Relaxed structures: Li2AgTlCl6

In Li2AgTlCl6, one Tl atom in 4 was replaced by Ti, In or Sn. All runs used one cell of 40 atoms, in which the atoms and the lattice relaxed.

Li2AgTlCl6 (R3), relaxed in r2SCAN:
{"group": "R3", "cell": {"a": 6.553, "c": 18.005}, "sites": [["Ag", "3a", 0, 0, 0.798], ["Cl", "9b", 0.0193, 0.3487, 0.5744], ["Cl", "9b", 0.0403, 0.6958, 0.0737], ["Li", "3a", 0, 0, 0.0003], ["Li", "3a", 0, 0, 0.5054], ["Tl", "3a", 0, 0, 0.3113]]}

Li2AgTlCl6 (R3), relaxed in r2SCAN+D3(BJ)-ATM:
{"group": "R3", "cell": {"a": 6.515, "c": 17.862}, "sites": [["Ag", "3a", 0, 0, 0.7967], ["Cl", "9b", 0.0206, 0.3472, 0.5747], ["Cl", "9b", 0.0414, 0.6989, 0.0743], ["Li", "3a", 0, 0, 0.5051], ["Li", "3a", 0, 0, 0.9997], ["Tl", "3a", 0, 0, 0.3111]]}

Li2AgTlCl6 (R3), relaxed in HISS+SOC:
{"group": "R3", "cell": {"a": 6.541, "c": 17.925}, "sites": [["Ag", "3a", 0, 0, 0.2072], ["Cl", "9b", 0.0136, 0.3468, 0.7572], ["Cl", "9b", 0.0142, 0.6331, 0.2602], ["Li", "3a", 0, 0, 0.4933], ["Li", "3a", 0, 0, 0.9993], ["Tl", "3a", 0, 0, 0.6889]]}

Ti substituting for Tl in Li2AgTlCl6 (R3), 1 in 4, relaxed in r2SCAN:
{"group": "R3", "cell": {"a": 13.073, "c": 18.058}, "sites": [["Ag", "3a", 0, 0, 0.8033], ["Ag", "9b", 0.0001, 0.4997, 0.7985], ["Cl", "9b", 0.0038, 0.1839, 0.7392], ["Cl", "9b", 0.0048, 0.3495, 0.9042], ["Cl", "9b", 0.005, 0.6844, 0.7416], ["Cl", "9b", 0.0124, 0.8492, 0.9086], ["Cl", "9b", 0.0142, 0.1514, 0.4018], ["Cl", "9b", 0.1512, 0.1501, 0.2507], ["Cl", "9b", 0.1681, 0.6828, 0.2376], ["Cl", "9b", 0.1713, 0.0183, 0.0765], ["Li", "3a", 0, 0, 0.0025], ["Li", "3a", 0, 0, 0.5137], ["Li", "9b", 0.0071, 0.4961, 0.4981], ["Li", "9b", 0.1676, 0.8309, 0.3347], ["Ti", "3a", 0, 0, 0.3183], ["Tl", "9b", 0.1674, 0.3361, 0.6416]]}

Ti substituting for Tl in Li2AgTlCl6 (R3), 1 in 4, relaxed in PBEsol:
{"group": "R3", "cell": {"a": 12.932, "c": 17.91}, "sites": [["Ag", "3a", 0, 0, 0.8043], ["Ag", "9b", 0.1659, 0.3338, 0.1332], ["Cl", "9b", 0.0031, 0.1817, 0.7396], ["Cl", "9b", 0.0056, 0.6824, 0.7426], ["Cl", "9b", 0.0059, 0.3523, 0.903], ["Cl", "9b", 0.0126, 0.851, 0.9078], ["Cl", "9b", 0.0138, 0.1517, 0.4028], ["Cl", "9b", 0.1518, 0.1507, 0.2515], ["Cl", "9b", 0.1674, 0.6843, 0.2366], ["Cl", "9b", 0.1703, 0.0158, 0.0774], ["Li", "3a", 0, 0, 0.001], ["Li", "3a", 0, 0, 0.512], ["Li", "9b", 0.0064, 0.497, 0.497], ["Li", "9b", 0.1662, 0.8306, 0.3338], ["Ti", "3a", 0, 0, 0.3191], ["Tl", "9b", 0.1666, 0.3362, 0.6416]]}

Ti substituting for Tl in Li2AgTlCl6 (R3), 1 in 4, relaxed in r2SCAN+D3(BJ)-ATM:
{"group": "R3", "cell": {"a": 12.989, "c": 17.903}, "sites": [["Ag", "3a", 0, 0, 0.8018], ["Ag", "9b", 0.0008, 0.4998, 0.7977], ["Cl", "9b", 0.0028, 0.185, 0.74], ["Cl", "9b", 0.0036, 0.6847, 0.7421], ["Cl", "9b", 0.0064, 0.3501, 0.9047], ["Cl", "9b", 0.0138, 0.8493, 0.909], ["Cl", "9b", 0.0145, 0.1522, 0.4021], ["Cl", "9b", 0.1526, 0.1512, 0.2499], ["Cl", "9b", 0.1696, 0.6829, 0.2378], ["Cl", "9b", 0.1701, 0.0193, 0.0768], ["Li", "3a", 0, 0, 0.0014], ["Li", "3a", 0, 0, 0.5127], ["Li", "9b", 0.0047, 0.497, 0.4989], ["Li", "9b", 0.1676, 0.8317, 0.3336], ["Ti", "3a", 0, 0, 0.3182], ["Tl", "9b", 0.1672, 0.3358, 0.6416]]}

Ti substituting for Tl in Li2AgTlCl6 (R3), 1 in 4, relaxed in HSE06:
{"group": "R3", "cell": {"a": 13.164, "c": 18.178}, "sites": [["Ag", "3a", 0, 0, 0.8011], ["Ag", "9b", 0.1683, 0.8315, 0.1256], ["Cl", "9b", 0.0018, 0.3465, 0.905], ["Cl", "9b", 0.0049, 0.1853, 0.7379], ["Cl", "9b", 0.0069, 0.6883, 0.7407], ["Cl", "9b", 0.0106, 0.8478, 0.9098], ["Cl", "9b", 0.018, 0.1512, 0.4028], ["Cl", "9b", 0.1493, 0.1465, 0.254], ["Cl", "9b", 0.1665, 0.6821, 0.2388], ["Cl", "9b", 0.174, 0.0203, 0.0765], ["Li", "3a", 0, 0, 0.0049], ["Li", "3a", 0, 0, 0.5195], ["Li", "9b", 0.0127, 0.4936, 0.4968], ["Li", "9b", 0.1684, 0.8293, 0.3351], ["Ti", "3a", 0, 0, 0.3196], ["Tl", "9b", 0.1682, 0.3367, 0.6411]]}

In substituting for Tl in Li2AgTlCl6 (R3), 1 in 4, relaxed in r2SCAN:
{"group": "R3", "cell": {"a": 13.078, "c": 17.975}, "sites": [["Ag", "3a", 0, 0, 0.7977], ["Ag", "9b", 0.0001, 0.4996, 0.7973], ["Cl", "9b", 0.0016, 0.3433, 0.9068], ["Cl", "9b", 0.0026, 0.8428, 0.9079], ["Cl", "9b", 0.0045, 0.1866, 0.7398], ["Cl", "9b", 0.0048, 0.8365, 0.2438], ["Cl", "9b", 0.006, 0.6869, 0.7409], ["Cl", "9b", 0.0148, 0.1583, 0.4052], ["Cl", "9b", 0.1678, 0.6771, 0.2404], ["Cl", "9b", 0.1718, 0.0198, 0.0737], ["In", "3a", 0, 0, 0.3144], ["Li", "3a", 0, 0, 0.5065], ["Li", "3a", 0, 0, 0.9999], ["Li", "9b", 0.0021, 0.5019, 0.9994], ["Li", "9b", 0.1676, 0.8314, 0.8398], ["Tl", "9b", 0.0002, 0.4998, 0.3113]]}

In substituting for Tl in Li2AgTlCl6 (R3), 1 in 4, relaxed in PBEsol:
{"group": "R3", "cell": {"a": 12.95, "c": 17.792}, "sites": [["Ag", "3a", 0, 0, 0.7987], ["Ag", "9b", 0.1661, 0.3335, 0.1316], ["Cl", "9b", 0.002, 0.346, 0.9061], ["Cl", "9b", 0.0028, 0.8451, 0.9071], ["Cl", "9b", 0.0043, 0.1849, 0.7409], ["Cl", "9b", 0.0056, 0.8354, 0.2437], ["Cl", "9b", 0.0061, 0.6852, 0.742], ["Cl", "9b", 0.0141, 0.1587, 0.4063], ["Cl", "9b", 0.1679, 0.6794, 0.2397], ["Cl", "9b", 0.1714, 0.0178, 0.0747], ["In", "3a", 0, 0, 0.3142], ["Li", "3a", 0, 0, 0.5052], ["Li", "3a", 0, 0, 0.9991], ["Li", "9b", 0.0021, 0.5025, 0.9988], ["Li", "9b", 0.1679, 0.3358, 0.8381], ["Tl", "9b", 0.0001, 0.4997, 0.3111]]}

In substituting for Tl in Li2AgTlCl6 (R3), 1 in 4, relaxed in r2SCAN+D3(BJ)-ATM:
{"group": "R3", "cell": {"a": 13.004, "c": 17.837}, "sites": [["Ag", "3a", 0, 0, 0.7965], ["Ag", "9b", 0.0003, 0.4997, 0.7962], ["Cl", "9b", 0.0029, 0.3439, 0.907], ["Cl", "9b", 0.0035, 0.1871, 0.7404], ["Cl", "9b", 0.0041, 0.8435, 0.908], ["Cl", "9b", 0.0042, 0.8352, 0.2438], ["Cl", "9b", 0.0048, 0.6872, 0.7414], ["Cl", "9b", 0.016, 0.1593, 0.4058], ["Cl", "9b", 0.1692, 0.6778, 0.2406], ["Cl", "9b", 0.1708, 0.0204, 0.0742], ["In", "3a", 0, 0, 0.3143], ["Li", "3a", 0, 0, 0.5063], ["Li", "3a", 0, 0, 0.9991], ["Li", "9b", 0.002, 0.5018, 0.9988], ["Li", "9b", 0.1675, 0.8314, 0.8395], ["Tl", "9b", 0.0002, 0.4999, 0.3112]]}

In substituting for Tl in Li2AgTlCl6 (R3), 1 in 4, relaxed in HSE06:
{"group": "R3", "cell": {"a": 13.156, "c": 18.019}, "sites": [["Ag", "3a", 0, 0, 0.7898], ["Ag", "9b", 0.1667, 0.3338, 0.1226], ["Cl", "9b", 0.0001, 0.3412, 0.9088], ["Cl", "9b", 0.0007, 0.8407, 0.9098], ["Cl", "9b", 0.005, 0.8375, 0.2453], ["Cl", "9b", 0.006, 0.1898, 0.7398], ["Cl", "9b", 0.0071, 0.6903, 0.7409], ["Cl", "9b", 0.0166, 0.1575, 0.4058], ["Cl", "9b", 0.1665, 0.6751, 0.2423], ["Cl", "9b", 0.1733, 0.0231, 0.074], ["In", "3a", 0, 0, 0.3144], ["Li", "3a", 0, 0, 0.0001], ["Li", "3a", 0, 0, 0.5085], ["Li", "9b", 0.002, 0.5017, 0.9991], ["Li", "9b", 0.1679, 0.8312, 0.8418], ["Tl", "9b", 0.0002, 0.4999, 0.3113]]}

In substituting for Tl in Li2AgTlCl6 (R3), 1 in 4, relaxed in HISS+SOC:
{"group": "R3", "cell": {"a": 13.064, "c": 17.905}, "sites": [["Ag", "3a", 0, 0, 0.7914], ["Ag", "9b", 0.0002, 0.5001, 0.7916], ["Cl", "9b", 0.0002, 0.8397, 0.9098], ["Cl", "9b", 0.0051, 0.8376, 0.2448], ["Cl", "9b", 0.0063, 0.1904, 0.7394], ["Cl", "9b", 0.007, 0.6907, 0.7403], ["Cl", "9b", 0.007, 0.3335, 0.2423], ["Cl", "9b", 0.0162, 0.1574, 0.4053], ["Cl", "9b", 0.1662, 0.6739, 0.2424], ["Cl", "9b", 0.1735, 0.0238, 0.0735], ["In", "3a", 0, 0, 0.3142], ["Li", "3a", 0, 0, 0.0004], ["Li", "3a", 0, 0, 0.508], ["Li", "9b", 0.0018, 0.5014, 0.9995], ["Li", "9b", 0.1675, 0.8312, 0.8411], ["Tl", "9b", 0.0002, 0.4999, 0.3112]]}

Sn substituting for Tl in Li2AgTlCl6 (R3), 1 in 4, relaxed in r2SCAN:
{"group": "R3", "cell": {"a": 13.13, "c": 18.175}, "sites": [["Ag", "3a", 0, 0, 0.8036], ["Ag", "9b", 0.0029, 0.5038, 0.8001], ["Cl", "9b", 0.0024, 0.3485, 0.9025], ["Cl", "9b", 0.0041, 0.1831, 0.7382], ["Cl", "9b", 0.0067, 0.6863, 0.7419], ["Cl", "9b", 0.0122, 0.8496, 0.908], ["Cl", "9b", 0.015, 0.1567, 0.4031], ["Cl", "9b", 0.1582, 0.1577, 0.2481], ["Cl", "9b", 0.1668, 0.682, 0.238], ["Cl", "9b", 0.1708, 0.0166, 0.0754], ["Li", "3a", 0, 0, 0.0017], ["Li", "3a", 0, 0, 0.5257], ["Li", "9b", 0.0085, 0.4948, 0.4978], ["Li", "9b", 0.1678, 0.8267, 0.3341], ["Sn", "3a", 0, 0, 0.3193], ["Tl", "9b", 0.1677, 0.3382, 0.6418]]}

Sn substituting for Tl in Li2AgTlCl6 (R3), 1 in 4, relaxed in PBEsol:
{"group": "R3", "cell": {"a": 12.992, "c": 18.016}, "sites": [["Ag", "3a", 0, 0, 0.8045], ["Ag", "9b", 0.0033, 0.5042, 0.8019], ["Cl", "9b", 0.0014, 0.8405, 0.2479], ["Cl", "9b", 0.0029, 0.3507, 0.9017], ["Cl", "9b", 0.0037, 0.181, 0.7389], ["Cl", "9b", 0.0074, 0.6848, 0.743], ["Cl", "9b", 0.0118, 0.8511, 0.9072], ["Cl", "9b", 0.0136, 0.1573, 0.4049], ["Cl", "9b", 0.1664, 0.6831, 0.2371], ["Cl", "9b", 0.1703, 0.0143, 0.0761], ["Li", "3a", 0, 0, 0.0003], ["Li", "3a", 0, 0, 0.5208], ["Li", "9b", 0.0075, 0.4955, 0.4968], ["Li", "9b", 0.167, 0.8271, 0.3334], ["Sn", "3a", 0, 0, 0.3195], ["Tl", "9b", 0.167, 0.3378, 0.6419]]}

Sn substituting for Tl in Li2AgTlCl6 (R3), 1 in 4, relaxed in r2SCAN+D3(BJ)-ATM:
{"group": "R3", "cell": {"a": 13.049, "c": 18.018}, "sites": [["Ag", "3a", 0, 0, 0.8029], ["Ag", "9b", 0.0031, 0.5038, 0.7988], ["Cl", "9b", 0.0031, 0.1837, 0.739], ["Cl", "9b", 0.0041, 0.3496, 0.9031], ["Cl", "9b", 0.0053, 0.6867, 0.7424], ["Cl", "9b", 0.0141, 0.8502, 0.9086], ["Cl", "9b", 0.016, 0.1575, 0.4038], ["Cl", "9b", 0.1596, 0.1586, 0.2478], ["Cl", "9b", 0.1681, 0.6823, 0.2379], ["Cl", "9b", 0.1698, 0.0177, 0.076], ["Li", "3a", 0, 0, 0.0011], ["Li", "3a", 0, 0, 0.523], ["Li", "9b", 0.0071, 0.4953, 0.4981], ["Li", "9b", 0.1683, 0.8273, 0.3333], ["Sn", "3a", 0, 0, 0.3191], ["Tl", "9b", 0.1676, 0.3379, 0.6416]]}

Sn substituting for Tl in Li2AgTlCl6 (R3), 1 in 4, relaxed in HSE06:
{"group": "R3", "cell": {"a": 13.204, "c": 18.283}, "sites": [["Ag", "3a", 0, 0, 0.801], ["Ag", "9b", 0.1643, 0.8307, 0.1277], ["Cl", "9b", 0.0053, 0.1851, 0.737], ["Cl", "9b", 0.0084, 0.6896, 0.7409], ["Cl", "9b", 0.0094, 0.8476, 0.9091], ["Cl", "9b", 0.012, 0.334, 0.2367], ["Cl", "9b", 0.0175, 0.1568, 0.4025], ["Cl", "9b", 0.157, 0.1557, 0.2497], ["Cl", "9b", 0.1653, 0.6809, 0.2395], ["Cl", "9b", 0.1731, 0.019, 0.0751], ["Li", "3a", 0, 0, 0.0032], ["Li", "3a", 0, 0, 0.5376], ["Li", "9b", 0.0113, 0.4931, 0.4976], ["Li", "9b", 0.1672, 0.8264, 0.3342], ["Sn", "3a", 0, 0, 0.3199], ["Tl", "9b", 0.1682, 0.3386, 0.6419]]}
